Relaxed structures: CrPd9Au2

The Cr and Au atoms of CrPd9Au2 were arranged in different patterns on the sites that they share. All patterns used one cell of 24 atoms with 6 of these sites, and the atoms and the lattice relaxed.

CrPd9Au2 (P4/mmm), spin-polarized, relaxed in r2SCAN (VASP):
{"group": "P4/mmm", "cell": {"a": 3.934, "c": 11.872}, "sites": [["Au", "2g", 0, 0, 0.331], ["Cr", "1a", 0, 0, 0], ["Pd", "1c", 0.5, 0.5, 0], ["Pd", "2e", 0, 0.5, 0.5], ["Pd", "2h", 0.5, 0.5, 0.329], ["Pd", "4i", 0, 0.5, 0.1593]]}

CrPd9Au2 (P4/mmm), spin-polarized, relaxed in PBEsol (Quantum ESPRESSO):
{"group": "P4/mmm", "cell": {"a": 3.893, "c": 11.748}, "sites": [["Au", "2g", 0, 0, 0.3305], ["Cr", "1a", 0, 0, 0], ["Pd", "1c", 0.5, 0.5, 0], ["Pd", "2e", 0, 0.5, 0.5], ["Pd", "2h", 0.5, 0.5, 0.3288], ["Pd", "4i", 0, 0.5, 0.1582]]}

CrPd9Au2 (I4/mmm), I4/mmm order with 67% unlike pairs, spin-polarized, relaxed in PBEsol (Quantum ESPRESSO):
{"group": "I4/mmm", "cell": {"a": 5.522, "c": 23.441}, "sites": [["Au", "2a", 0, 0, 0], ["Au", "2b", 0, 0, 0.5], ["Au", "4e", 0, 0, 0.167], ["Cr", "4e", 0, 0, 0.3332], ["Pd", "4c", 0, 0.5, 0], ["Pd", "8f", 0.25, 0.25, 0.25], ["Pd", "8g", 0, 0.5, 0.1677], ["Pd", "16m", 0.2467, 0.2467, 0.4148]]}

CrPd9Au2 (I4/mmm), I4/mmm order with 56% unlike pairs, spin-polarized, relaxed in r2SCAN (VASP):
{"group": "I4/mmm", "cell": {"a": 5.574, "c": 23.707}, "sites": [["Au", "4e", 0, 0, 0.2503], ["Au", "4e", 0, 0, 0.4173], ["Cr", "4e", 0, 0, 0.0829], ["Pd", "4d", 0, 0.5, 0.25], ["Pd", "8g", 0, 0.5, 0.0824], ["Pd", "8h", 0.2446, 0.2446, 0], ["Pd", "16m", 0.247, 0.247, 0.1649]]}

CrPd9Au2 (I4/mmm), I4/mmm order with 56% unlike pairs, spin-polarized, relaxed in PBEsol (Quantum ESPRESSO):
{"group": "I4/mmm", "cell": {"a": 5.531, "c": 23.329}, "sites": [["Au", "4e", 0, 0, 0.2509], ["Au", "4e", 0, 0, 0.4177], ["Cr", "4e", 0, 0, 0.0829], ["Pd", "4d", 0, 0.5, 0.25], ["Pd", "8g", 0, 0.5, 0.0822], ["Pd", "8h", 0.2431, 0.2431, 0], ["Pd", "16m", 0.246, 0.246, 0.1645]]}
